Relaxed structures: CdTe

Films of CdTe with (110) faces were cut to different thicknesses. Each has the bulk's composition, and bare surfaces. The in-plane lattice was held at the bulk's, and all atoms relaxed.

CdTe (Fm-3m), relaxed in PBE (VASP):
{"group": "Fm-3m", "cell": {"a": 6.127}, "sites": [["Cd", "4a", 0, 0, 0], ["Te", "4b", 0, 0, 0.5]]}

The (110) surface of CdTe (Fm-3m), 6.4 Å film, relaxed in PBE (VASP):
6
Lattice="6.1271 0 0 0 4.3325 0 0 0 17.2967" pbc="T T F"
Te 0.064 2.166 6.483
Cd 3.128 2.166 6.646
Cd 0.064 0 8.648
Te 3.128 0 8.648
Cd 3.128 2.166 10.651
Te 0.064 2.166 10.814

The (110) surface of CdTe (Fm-3m), 8.6 Å film, relaxed in PBE (VASP):
8
Lattice="6.1271 0 0 0 4.3325 0 0 0 19.4449" pbc="T T F"
Te 0.064 2.166 6.277
Cd 3.128 2.166 6.881
Cd 0.064 0 8.169
Te 3.128 0 8.74
Te 0.064 2.166 10.705
Cd 3.128 2.166 11.276
Cd 0.064 0 12.564
Te 3.128 0 13.168

The (110) surface of CdTe (Fm-3m), 10.7 Å film, relaxed in PBE (VASP):
10
Lattice="6.1271 0 0 0 4.3325 0 0 0 21.5932" pbc="T T F"
Te 0.064 2.166 6.415
Cd 3.128 2.166 6.703
Cd 0.064 0 8.435
Te 3.128 0 8.634
Te 0.064 2.166 10.797
Cd 3.128 2.166 10.797
Te 3.128 0 12.959
Cd 0.064 0 13.158
Cd 3.128 2.166 14.89
Te 0.064 2.166 15.178

The (110) surface of CdTe (Fm-3m), 12.9 Å film, relaxed in PBE (VASP):
12
Lattice="6.1271 0 0 0 4.3325 0 0 0 23.7414" pbc="T T F"
Te 0.064 2.166 6.271
Cd 3.128 2.166 6.786
Cd 0.064 0 8.219
Te 3.128 0 8.679
Te 0.064 2.166 10.673
Cd 3.128 2.166 11.046
Cd 0.064 0 12.696
Te 3.128 0 13.069
Te 0.064 2.166 15.063
Cd 3.128 2.166 15.522
Cd 0.064 0 16.955
Te 3.128 0 17.47
